Relaxed structures: CdMgCl4

Sheets with different numbers of (100) layers were taken from layered CdMgCl4, stacked as in the bulk. Indices refer to the conventional cell of the ordered crystal (C2/m). On the hexagonal axes of the simpler crystal in which Mg and Cd aren't told apart, (100) is of the type {0001}. Each sheet stands free in vacuum, and its atoms and in-plane lattice relaxed.

A sheet of CdMgCl4 (C2/m), 1 layer, relaxed in PBE+D3(BJ):
6
Lattice="6.5037 0 0 0 3.7279 0 0 0 15.866" pbc="T T F"
Cl 2.07 0 6.492
Cl 5.504 1.864 6.534
Mg 0 0 7.933
Cd 3.252 1.864 7.933
Cl 1 1.864 9.332
Cl 4.434 0 9.374

A sheet of CdMgCl4 (C2/m), 2 layers, relaxed in PBE+D3(BJ):
12
Lattice="6.5068 0 0 0 3.7289 0 0 0 21.73" pbc="T T F"
Cl 2.074 0 6.485
Cl 5.503 1.864 6.524
Mg 0 0 7.918
Cd 3.253 1.864 7.93
Cl 0.997 1.864 9.311
Cl 4.44 0 9.36
Cl 0.094 0 12.419
Cl 3.158 1.864 12.37
Cd 4.345 0 13.8
Mg 1.091 1.864 13.812
Cl 2.094 0 15.206
Cl 5.524 1.864 15.245

A sheet of CdMgCl4 (C2/m), 3 layers, relaxed in PBE+D3(BJ):
18
Lattice="6.5085 0 0 0 3.7297 0 0 0 27.594" pbc="T T F"
Cl 2.074 0 6.49
Cl 5.505 1.865 6.529
Mg 0 0 7.922
Cd 3.254 1.865 7.935
Cl 0.997 1.865 9.315
Cl 4.441 0 9.363
Cl 0.09 0 12.409
Cl 3.161 1.865 12.363
Cd 4.345 0 13.797
Mg 1.091 1.865 13.797
Cl 2.091 0 15.185
Cl 5.529 1.865 15.231
Cl 4.249 0 18.231
Cl 1.185 1.865 18.279
Mg 2.182 0 19.672
Cd 5.437 1.865 19.659
Cl 0.107 0 21.104
Cl 3.185 1.865 21.065

A sheet of CdMgCl4 (C2/m), 5 layers, relaxed in PBE+D3(BJ):
30
Lattice="6.5096 0 0 0 3.7301 0 0 0 39.3221" pbc="T T F"
Cl 2.075 0 6.495
Cl 5.506 1.865 6.534
Mg 0 0 7.927
Cd 3.254 1.865 7.939
Cl 0.997 1.865 9.319
Cl 4.442 0 9.368
Cl 0.09 0 12.415
Cl 3.162 1.865 12.369
Cd 4.346 0 13.803
Mg 1.091 1.865 13.803
Cl 2.092 0 15.19
Cl 5.53 1.865 15.236
Cl 4.253 0 18.228
Cl 1.182 1.865 18.274
Mg 2.182 0 19.661
Cd 5.437 1.865 19.661
Cl 3.183 1.865 21.048
Cl 0.112 0 21.094
Cl 2.273 0 24.132
Cl 5.344 1.865 24.086
Cd 0.018 0 25.519
Mg 3.273 1.865 25.519
Cl 4.274 0 26.907
Cl 1.203 1.865 26.953
Cl 6.432 0 29.954
Cl 3.367 1.865 30.003
Mg 4.364 0 31.395
Cd 1.11 1.865 31.383
Cl 2.29 0 32.827
Cl 5.368 1.865 32.788
